Relaxed structures: La4Zn2O

Films of La4Zn2O with (001) faces were cut to different thicknesses. Each has the bulk's composition, and bare surfaces. Indices refer to the conventional cell of the ordered crystal (I4/mmm). The in-plane lattice was held at the bulk's, and all atoms relaxed.

La4Zn2O (I4/mmm), relaxed in r2SCAN:
{"group": "I4/mmm", "cell": {"a": 5.058, "c": 14.751}, "sites": [["La", "4c", 0, 0.5, 0], ["La", "4e", 0, 0, 0.1837], ["O", "2a", 0, 0, 0], ["Zn", "4e", 0, 0, 0.3804]]}

The (001) surface of La4Zn2O (I4/mmm), 7.3 Å film, relaxed in r2SCAN:
7
Lattice="5.0576 0 0 0 5.0576 0 0 0 18.2172" pbc="T T F"
La 2.529 2.529 6.703
Zn 0 0 7.131
La 2.529 0 9.109
La 0 2.529 9.109
O 2.529 2.529 9.109
Zn 0 0 11.087
La 2.529 2.529 11.514

The (001) surface of La4Zn2O (I4/mmm), 7.3 Å film, relaxed in PBEsol:
7
Lattice="4.9795 0 0 0 4.9795 0 0 0 18.2172" pbc="T T F"
La 2.49 2.49 6.747
Zn 0 0 7.139
La 2.49 0 9.109
La 0 2.49 9.109
O 2.49 2.49 9.109
Zn 0 0 11.079
La 2.49 2.49 11.47

The (001) surface of La4Zn2O (I4/mmm), 14.6 Å film, relaxed in r2SCAN:
14
Lattice="5.0576 0 0 0 5.0576 0 0 0 25.4985" pbc="T T F"
La 2.529 2.529 6.624
Zn 0 0 7.089
La 2.529 0 9.042
La 0 2.529 9.042
O 2.529 2.529 9.008
Zn 0 0 10.851
La 2.529 2.529 11.686
La 0 0 13.813
Zn 2.529 2.529 14.648
O 0 0 16.491
La 2.529 0 16.457
La 0 2.529 16.457
Zn 2.529 2.529 18.409
La 0 0 18.875

The (001) surface of La4Zn2O (I4/mmm), 14.6 Å film, relaxed in PBEsol:
14
Lattice="4.9795 0 0 0 4.9795 0 0 0 25.4985" pbc="T T F"
La 2.49 2.49 6.714
Zn 0 0 7.121
La 2.49 0 9.072
La 0 2.49 9.072
O 2.49 2.49 9.07
Zn 0 0 10.893
La 2.49 2.49 11.634
La 0 0 13.865
Zn 2.49 2.49 14.605
O 0 0 16.428
La 2.49 0 16.427
La 0 2.49 16.427
Zn 2.49 2.49 18.377
La 0 0 18.785

The (001) surface of La4Zn2O (I4/mmm), 21.8 Å film, relaxed in r2SCAN:
21
Lattice="5.0576 0 0 0 5.0576 0 0 0 32.7797" pbc="T T F"
La 2.529 2.529 6.568
Zn 0 0 7.05
La 2.529 0 8.999
La 0 2.529 8.999
O 2.529 2.529 8.954
Zn 0 0 10.793
La 2.529 2.529 11.682
La 0 0 13.732
Zn 2.529 2.529 14.613
O 0 0 16.39
La 2.529 0 16.39
La 0 2.529 16.39
Zn 2.529 2.529 18.167
La 0 0 19.048
La 2.529 2.529 21.098
Zn 0 0 21.987
La 2.529 0 23.781
La 0 2.529 23.781
O 2.529 2.529 23.826
Zn 0 0 25.73
La 2.529 2.529 26.211

The (001) surface of La4Zn2O (I4/mmm), 21.8 Å film, relaxed in PBEsol:
21
Lattice="4.9795 0 0 0 4.9795 0 0 0 32.7797" pbc="T T F"
La 2.49 2.49 6.713
Zn 0 0 7.131
La 2.49 0 9.072
La 0 2.49 9.072
O 2.49 2.49 9.078
Zn 0 0 10.875
La 2.49 2.49 11.663
La 0 0 13.812
Zn 2.49 2.49 14.606
O 0 0 16.39
La 2.49 0 16.39
La 0 2.49 16.39
Zn 2.49 2.49 18.174
La 0 0 18.968
La 2.49 2.49 21.117
Zn 0 0 21.905
La 2.49 0 23.707
La 0 2.49 23.707
O 2.49 2.49 23.702
Zn 0 0 25.648
La 2.49 2.49 26.066
